Relaxed structures: TaNbO4

In TaNbO4, every Ta atom was replaced by V or Mo. Each began in the structure of TaNbO4, and the atoms and the lattice relaxed within its symmetry.

MoNbO4 (Cmmm), unstable to distortion according to a learned potential, relaxed in PBEsol (GPAW):
{"group": "Cmmm", "cell": {"a": 6.922, "b": 6.957, "c": 2.793}, "sites": [["Mo", "2a", 0, 0, 0], ["Nb", "2c", 0, 0.5, 0.5], ["O", "4g", 0.2155, 0.5, 0], ["O", "4j", 0, 0.2114, 0.5]]}

VNbO4 (Cmmm), held on the lattice of TaNbO4, spin-polarized, relaxed in PBEsol (GPAW):
{"group": "Cmmm", "cell": {"a": 6.973, "b": 6.977, "c": 2.875}, "sites": [["Nb", "2c", 0, 0.5, 0.5], ["O", "4h", 0.1982, 0, 0.5], ["O", "4i", 0, 0.299, 0], ["V", "2a", 0, 0, 0]]}
